Magnetic moments of W4Ni2B (Fd-3m)

The starting structure is that of W4Ni2C (Fd-3m), with C replaced by B.

VASP relaxed the atoms and the lattice in PBE, with PBE PAW potentials (B, Ni_pv, W_sv), a 520 eV cutoff, Gaussian smearing of 0.1 eV and 4×4×4 k-points along the computed cell's own vectors. The spins are collinear and spin–orbit coupling is left out, so no moment has an orbital part. An atom's moment is the part within a sphere round it, so the atoms' moments needn't add up to the cell's.

Computing times, on virtual CPUs of a shared Intel Xeon server
Method | k-points | Work | Runs | Total CPU time
PBE (VASP) | 4×4×4 | 1 cell of 28 atoms, relaxed | 5 | 4 h
A total includes any relaxation, mostly from another method's geometry, and further runs for band edges, spin states, other properties or references, whose cells and meshes can differ.

The PBE formation energy is against the pure elements, each relaxed by the same method, and has no fitted corrections. In a test on known compounds, such values lay typically 0.05 eV per atom from measured enthalpies, and over 0.18 in one case of ten. It doesn't show whether the crystal is stable against other compounds.

The crystal is cubic, Fd-3m (No. 227, origin choice 1), with a = 11.398 Å. These and the sites are of the conventional cell, and the computed one has 28 atoms.

Element | Site | Position | Spin moment in PBE (μB)
B | 16d | 0.1250, 0.1250, 0.6250 | 0.00
Ni | 32e | 0.1673, 0.1673, 0.3327 | 0.00
W | 48f | 0, 0, 0.3097 | 0.00
W | 16c | 0.1250, 0.1250, 0.1250 | 0.00

Net spin moment of the 28-atom cell: PBE gives 0.00 μB
Formation energy: PBE gives −0.093 eV/atom
Volume: PBE gives 13.22 Å³ per atom

In PBE the state given has no atom with a moment of 0.1 μB or more, and no gap or one of under 0.1 eV. Its spins started with sizes of 1.5 μB on Ni. The crystal was first relaxed from a start with parallel spins, and two other patterns of signs were then tried at that geometry. Both ended with much the same moments as the first. An order that wasn't tried may lie lower. The relaxation kept the symmetry of the atoms and their starting spins. Any distortions of under 0.02 Å were then averaged out.